Trigonal Ba8Ir4Al3Ga from first principles

This crystal was built from Ba2PtAl (R3m) by replacing Pt by Ir, then replacing 25% of the Al by Ga in an ordered pattern.

How was it computed?
We optimised the atoms and lattice with plane-wave r2SCAN in our DFT code, keeping the symmetry. For comparison we relaxed it with the hybrid HSE06 (our DFT code) and PBEsol (our DFT code).

Computing times, on virtual CPUs of a shared AMD EPYC server
Method | k-points | One run
r2SCAN (our DFT code) | 4×4×4 | 1.8 min on 2 CPUs
r2SCAN (VASP) | 4×4×4 | not given
PBEsol (our DFT code) | 4×4×4 | 79 s on 1 CPU
HSE12s (our DFT code) | 4×4×4 | 1.7 min on 8 CPUs
HSE06 (our DFT code) | 4×4×4 | 88 s on 8 CPUs
One run is the wall time to compute the 16-atom cell from scratch, at fixed geometry with those k-points, plus any analysis of its bands, orbitals and charges, which differs between methods.

HSE06 tends to make a metal's bands too wide and its moments too large, so a GGA is often nearer to measurement. The density of states is a broadened average over interpolated bands, and can be 20% or more from the value at the Fermi level itself.

What does the calculation predict?
Property | Method and value
Formation energy (eV/atom) | r2SCAN gives −0.440, HSE06 gives −0.424, PBEsol gives −0.365
Volume per atom (Å³) | r2SCAN gives 37.43, HSE06 gives 37.45, PBEsol gives 35.30
Bulk modulus (GPa) | PBEsol gives 18
Density of states within 0.4 eV of E_F (states/eV per atom) | r2SCAN gives 0.89, HSE06 gives 0.79, PBEsol gives 0.93

It has no band gap in r2SCAN. It has none in HSE12s or HSE06 either.

What is known of its stability?
At 0 K, PBEsol finds no imaginary vibration at the zone centre, though the machine-learned potential PET-OMAD-S finds almost no stiffness against one strain.

Where are the atoms?
data_Ba8Ir4Al3Ga
_symmetry_space_group_name_H-M 'R3m'
_symmetry_Int_Tables_number 160
_cell_length_a 8.759
_cell_length_b 8.759
_cell_length_c 27.043
_cell_angle_alpha 90
_cell_angle_beta 90
_cell_angle_gamma 120
loop_
_atom_site_label
_atom_site_fract_x
_atom_site_fract_y
_atom_site_fract_z
Ga1 0 0 0.2482
Al1 0.5006 0.0012 0.2484
Ba1 0 0 0.9981
Ba2 0.1655 0.3309 0.3309
Ba3 0 0 0.8319
Ba4 0.1657 0.3315 0.1658
Ir1 0.3355 0.1678 0.2486
Ir2 0 0 0.582